Crystal record: In4O4SeS (P-6m2)

In4O4SeS was derived from Sc2O2S (P63/mmc) by replacing Sc by In, then making a 1 + 1 superlattice of S and Se (0001) planes.

VASP relaxed the cell in r2SCAN, with PBE PAW potentials (O, S, Se, In_d), a 520 eV cutoff, Gaussian smearing of 0.02 eV. A copy was also relaxed with PBEsol (Quantum ESPRESSO) and the machine-learned potential SevenNet-l3i5.

Computing times, on virtual CPUs of a shared Intel Xeon server
Method | k-points | One run
r2SCAN (VASP) | 7×7×2 | not given
r2SCAN (GPAW) | 7×7×2 | 1.7 min on 8 CPUs
PBEsol (Quantum ESPRESSO) | 7×7×2 | not given
r2SCAN+D4 (VASP) | 7×7×2 | not given
SevenNet-l3i5 | n/a | under 1 s on 1 CPU
One run is the wall time to compute the 10-atom cell from scratch, at fixed geometry with those k-points, plus any analysis of its bands, orbitals and charges, which differs between methods.

The formation energy's elemental references include the S8 molecule.

The crystal is hexagonal (P-6m2). Its primitive cell in POSCAR format:
In4O4SeS
1.0
3.6699 0 0
-1.835 3.1782 0
0 0 13.1727
O Se S In
4 1 1 4
Direct
0.6667 0.3333 0.5699
0.3333 0.6667 0.0602
0.3333 0.6667 0.4398
0.6667 0.3333 0.9301
0 0 0.25
0 0 0.75
0.3333 0.6667 0.6127
0.6667 0.3333 0.1028
0.6667 0.3333 0.3972
0.3333 0.6667 0.8873

At 0 K, SevenNet-l3i5 finds no imaginary vibration in a supercell of 40 atoms.

Formation energy (eV/atom): r2SCAN gives −1.348, PBEsol gives −1.187, SevenNet-l3i5 gives −1.122
Volume per atom (Å³): r2SCAN gives 15.36, PBEsol gives 15.12, SevenNet-l3i5 gives 15.86
Bulk modulus (GPa): SevenNet-l3i5 gives 107

It has no band gap in r2SCAN. The hybrid HSE03 in the program VASP has no result, as it failed a test of convergence.